Relaxed structures: LuTaO4

In LuTaO4, a fraction x of the Lu atoms was replaced by Al. Every composition used one cell of 12 atoms with 2 of these sites, and the atoms and the lattice relaxed.

LuTaO4 (P2/c), relaxed in OFR2 (VASP):
{"group": "P2/c", "cell": {"a": 5.053, "b": 5.377, "c": 5.231, "beta": 96.34}, "sites": [["Lu", "2e", 0, 0.234, 0.75], ["O", "4g", 0.2474, 0.0768, 0.0938], ["O", "4g", 0.2636, 0.4377, 0.4929], ["Ta", "2f", 0.5, 0.3012, 0.25]]}

LuAlTa2O8 (P2), relaxed in r2SCAN (VASP):
{"group": "P2", "cell": {"a": 4.748, "b": 5.648, "c": 5.072, "beta": 90.96}, "sites": [["Al", "1b", 0, 0.1684, 0.5], ["Lu", "1a", 0, 0.8236, 0], ["O", "2e", 0.2264, 0.13, 0.8153], ["O", "2e", 0.2354, 0.8982, 0.3639], ["O", "2e", 0.2583, 0.381, 0.3222], ["O", "2e", 0.3027, 0.6006, 0.8204], ["Ta", "1c", 0.5, 0.3146, 0], ["Ta", "1d", 0.5, 0.6738, 0.5]]}

LuAlTa2O8 (P2), relaxed in OFR2 (VASP):
{"group": "P2", "cell": {"a": 4.741, "b": 5.637, "c": 5.057, "beta": 90.89}, "sites": [["Al", "1b", 0, 0.1685, 0.5], ["Lu", "1a", 0, 0.8228, 0], ["O", "2e", 0.2258, 0.129, 0.8156], ["O", "2e", 0.2355, 0.8991, 0.3623], ["O", "2e", 0.2587, 0.3823, 0.3225], ["O", "2e", 0.3008, 0.6002, 0.8209], ["Ta", "1c", 0.5, 0.314, 0], ["Ta", "1d", 0.5, 0.6737, 0.5]]}

AlTaO4 (P2/c), relaxed in r2SCAN (VASP):
{"group": "P2/c", "cell": {"a": 4.525, "b": 5.458, "c": 4.887, "beta": 91.42}, "sites": [["Al", "2e", 0, 0.1537, 0.75], ["O", "4g", 0.2226, 0.1101, 0.4278], ["O", "4g", 0.2661, 0.3809, 0.9117], ["Ta", "2f", 0.5, 0.3164, 0.25]]}
